Magnetic moments of Eu3Ge2Si3 (P-62c)

The starting structure is that of Dy3Ge5 (P-62c), with Dy replaced by Eu, and the Ge on one of its sites replaced by Si.

VASP relaxed the atoms and the lattice in PBE+U, with PBE PAW potentials (Si, Ge_d, Eu), a 520 eV cutoff, Gaussian smearing of 0.1 eV, U = 6 eV on Eu f and 4×4×3 k-points along the computed cell's own vectors. The spins are collinear and spin–orbit coupling is left out, so no moment has an orbital part. An atom's moment is the part within a sphere round it, so the atoms' moments needn't add up to the cell's. In a test, a search of spin orders like the one below ended with antiparallel spins for three in four known antiferromagnets, and with parallel ones for seven in eight ferromagnets.

Computing times, on virtual CPUs of a shared server
Method | k-points | Work | Runs | Total CPU time
PBE+U (VASP) | 4×4×3 | 1 cell of 16 atoms, relaxed | 6 | 8 h
A total includes any relaxation, mostly from another method's geometry, and further runs for band edges, spin states, other properties or references, whose cells and meshes can differ.

The PBE+U formation energy is against the pure elements, each relaxed by the same method, and has no fitted corrections. In a test on known compounds, such values lay typically 0.05 eV per atom from measured enthalpies, and over 0.18 in one case of ten. It doesn't show whether the crystal is stable against other compounds.

The crystal is hexagonal, P-62c (No. 190), with a = 7.221 Å, c = 8.924 Å. These and the sites are of the conventional cell, and the computed one has 16 atoms.

Element | Site | Position | Spin moment in PBE+U (μB)
Si | 6h | 0.3332, 0.3432, 1/4 | −0.02
Ge | 2d | 2/3, 1/3, 1/4 | −0.02
Ge | 2b | 0, 0, 1/4 | −0.02
Eu | 6g | 0, 0.3348, 0 | 6.72

Property | Method and value
Net spin moment of the 16-atom cell | PBE+U gives 42.39 μB
Formation energy | PBE+U gives −0.420 eV/atom
Volume | PBE+U gives 25.19 Å³ per atom

In PBE+U the state given has parallel spins, and no gap or one of under 0.1 eV. Its spins started with sizes of 7 μB on Eu. The crystal was first relaxed from a start with parallel spins, and two other patterns of signs were then tried at that geometry. The first state is the one given. The nearest other had antiparallel spins that cancel, and lay within 1 meV per atom of Eu of it, above or below. So small a difference leaves the true order open. The relaxation kept the symmetry of the atoms and their starting spins. Any distortions of under 0.02 Å were then averaged out.